Relaxed structures: La4Pd2Ag5

Films of La4Pd2Ag5 were cut with (001) or (100) faces. Each has the bulk's composition, and bare surfaces. Indices refer to the conventional cell of the ordered crystal (P2/m). The in-plane lattice was held at the bulk's, and all atoms relaxed.

La4Pd2Ag5 (P2/m), relaxed in PBEsol:
{"group": "P2/m", "cell": {"a": 7.402, "b": 3.967, "c": 8.977, "beta": 94.43}, "sites": [["Ag", "1b", 0, 0.5, 0], ["Ag", "2n", 0.0428, 0.5, 0.3217], ["Ag", "2n", 0.3294, 0.5, 0.8623], ["La", "2m", 0.2579, 0, 0.5768], ["La", "2m", 0.3022, 0, 0.1372], ["Pd", "2n", 0.4237, 0.5, 0.3566]]}

The (001) surface of La4Pd2Ag5 (P2/m), 8.9 Å film, relaxed in r2SCAN:
11
Lattice="7.5002 0 0 0 3.9781 0 0 0 20.5685" pbc="T T F"
Ag 5.826 1.989 6.492
Pd 3.074 1.989 6.911
La 0.871 0 7.248
La 4.548 0 8.706
Ag 1.946 1.989 9.416
Ag 6.798 1.989 10.284
Ag 4.15 1.989 11.152
La 1.548 0 11.862
La 5.225 0 13.321
Pd 3.021 1.989 13.658
Ag 0.27 1.989 14.076

The (001) surface of La4Pd2Ag5 (P2/m), 8.9 Å film, relaxed in PBEsol:
11
Lattice="7.4021 0 0 0 3.9672 0 0 0 20.5685" pbc="T T F"
Ag 5.808 1.984 6.623
Pd 3.07 1.984 6.973
La 0.895 0 7.286
La 4.519 0 8.751
Ag 1.924 1.984 9.426
Ag 6.709 1.984 10.284
Ag 4.091 1.984 11.142
La 1.497 0 11.817
La 5.121 0 13.282
Pd 2.946 1.984 13.595
Ag 0.208 1.984 13.945

The (100) surface of La4Pd2Ag5 (P2/m), 14.8 Å film, relaxed in r2SCAN:
22
Lattice="3.9781 0 0 0 9.2381 0 0 0 26.6358" pbc="T T F"
Pd 1.989 5.141 6.193
La 0 3.095 7.229
La 0 7.183 7.28
Ag 1.989 0.492 8.036
Ag 1.989 5.117 8.899
Ag 1.989 2.585 9.836
Ag 1.989 7.636 9.876
La 0 0.533 11.386
La 0 4.806 11.535
Pd 1.989 2.552 12.595
Ag 1.989 7.23 12.563
Pd 1.989 4.921 14.041
Ag 1.989 0.243 14.073
La 0 2.667 15.1
La 0 6.94 15.25
Ag 1.989 4.888 16.8
Ag 1.989 9.075 16.759
Ag 1.989 2.356 17.737
Ag 1.989 6.981 18.6
La 0 0.29 19.356
La 0 4.378 19.407
Pd 1.989 2.332 20.443

The (100) surface of La4Pd2Ag5 (P2/m), 14.8 Å film, relaxed in PBEsol:
22
Lattice="3.9672 0 0 0 8.9762 0 0 0 26.6358" pbc="T T F"
Pd 1.983 4.94 6.243
La 0 2.935 7.278
La 0 6.931 7.314
Ag 1.983 0.425 7.995
Ag 1.983 4.923 8.92
Ag 1.983 2.419 9.851
Ag 1.983 7.415 9.89
La 0 0.483 11.425
La 0 4.649 11.51
Pd 1.984 2.496 12.574
Ag 1.984 7.008 12.556
Ag 1.984 0.254 14.08
Pd 1.984 4.765 14.062
La 0 2.612 15.126
La 0 6.778 15.211
Ag 1.984 8.822 16.746
Ag 1.984 4.842 16.785
Ag 1.984 2.338 17.716
Ag 1.984 6.836 18.64
La 0 0.331 19.321
La 0 4.326 19.358
Pd 1.984 2.321 20.393
